Trigonal Au3CuIn2 from first principles

Au3CuIn2 was derived from Au3AgIn2 (P3m1; itself made from Au by substitution) by replacing Ag by Cu.

How was it computed?
The geometry is from PBEsol (our DFT code, 420 eV cutoff) under symmetry constraints. Single-point runs followed with the hybrid HSE06 (our DFT code). Values from the machine-learned potential PET-OMat-S follow a separate relaxation.

Computing times, on virtual CPUs of a shared AMD EPYC server
Method | k-points | One run
PBEsol (our DFT code) | 13×13×3 | 54 s on 1 CPU
v2-sregTM (VASP) | 13×13×3 | not given
r2SCAN (GPAW) | 13×13×3 | not given
HSE06 (our DFT code) | 11×11×3 | 1.9 min on 6 CPUs
PET-OMat-S | n/a | 1 s on 1 CPU
One run is the wall time to compute the 6-atom cell from scratch, at fixed geometry with those k-points, plus any analysis of its bands, orbitals and charges, which differs between methods.

A machine-learned potential finds that this structure, once disturbed, distorts and gains at least 98 meV per atom. HSE06 tends to make a metal's bands too wide and its moments too large, so a GGA is often nearer to measurement. The density of states is a broadened average over interpolated bands, and can be 20% or more from the value at the Fermi level itself.

What does the calculation predict?
Method | Formation energy (eV/atom) | Volume per atom (Å³) | Bulk modulus (GPa) | Density of states at E_F (states/eV per atom)
PBEsol | 0.013 | 18.11 | n/a | 0.33
HSE06 | n/a | n/a | n/a | 0.24
PET-OMat-S | −0.012 | 19.35 | 70 | n/a

It has no band gap in PBEsol. It has none in HSE06 either.

What is known of its stability?
At 0 K, PET-OMat-S finds it unstable, with imaginary vibration in a supercell of 24 atoms (down to 48i cm⁻¹).

Where are the atoms?
The crystal is trigonal (P3m1). Its primitive cell in fractional coordinates:
a, b, c = 3.158, 3.158, 12.582 Å; α, β, γ = 90°, 90°, 120°
Cu 0.3333 0.6667 0.5858
In 0.6667 0.3333 0.4297
In 0.3333 0.6667 0.9103
Au 0.3333 0.6667 0.2563
Au 0.6667 0.3333 0.0834
Au 0.6667 0.3333 0.7344